Crystal record: ErCoSi (P4/nmm)

This crystal was built from YFeSi (P4/nmm) by replacing Fe by Co, then replacing Y by Er.

How was it computed?
PBEsol: plane-wave DFT (our DFT code), gave the structure
r2SCAN+SOC: meta-GGA DFT (VASP), at the PBEsol geometry
SevenNet-0: machine-learned potential, relaxed for itself

Computing times, on virtual CPUs of a shared AMD EPYC server
Method | k-points | One run
PBEsol (our DFT code) | 10×10×6 | 3.1 min on 1 CPU
r2SCAN+SOC (VASP) | 10×10×6 | not given
SevenNet-0 | n/a | under 1 s on 1 CPU
PBEsol+DMFT (w2dynamics) | 10×10×6 | not given
One run is the wall time to compute the 6-atom cell from scratch, at fixed geometry with those k-points, plus any analysis of its bands, orbitals and charges, which differs between methods. DMFT's k-points and times are for primitive cells, which can have fewer atoms, and one run covers its bands and all the iterations of its loop.

PBEsol: Without U the 4f levels lie too near the Fermi level. r2SCAN+SOC: Without U the 4f levels lie too near the Fermi level; the spins' axis needn't be the easy one; such a functional's orbital moments tend to be too small, by 30 to 50% in metallic Fe and Co and several times over in CoO; the orbital moments and any gap depend on which of an open shell's states the run finds, which needn't be the lowest. Bulk ErCoSi was computed with parallel spins. At its relaxed geometry under PBEsol, the lower of two antiparallel starts ends within 15 meV per magnetic atom, so the true order is left open.

Where are the atoms?
{"space_group": "P4/nmm (No. 129, origin choice 1)", "abc_angstrom": [3.887, 3.887, 6.605], "angles": [90, 90, 90], "sites": [["Si", "2c", 0, 0.5, 0.1865], ["Co", "2a", 0, 0, 0], ["Er", "2c", 0.5, 0, 0.3249]]}

What does the calculation predict?
Property | Method and value
Formation energy (eV/atom) | PBEsol gives −0.754, SevenNet-0 gives −0.805
Spin moment per atom (μB) | PBEsol gives 0.86, r2SCAN+SOC gives 1.10
Volume per atom (Å³) | PBEsol gives 16.64, SevenNet-0 gives 17.33
Bulk modulus (GPa) | SevenNet-0 gives 70

It has no band gap in PBEsol, and the states at the Fermi level are mainly Er f. r2SCAN in our DFT code has no result, as it didn't converge within the allowed steps. Dynamical mean-field theory (PBEsol+DMFT in w2dynamics; U = 7.3 eV and J = 0.88 eV on Co d; no 4f states) describes the paramagnet at 600 K. Such results depend on U and J. The paramagnet is a Fermi liquid. It has a mass enhancement of 1.2 and no large unscreened d moment.

What is known of its stability?
At 0 K, SevenNet-0 finds no imaginary vibration in a supercell of 48 atoms.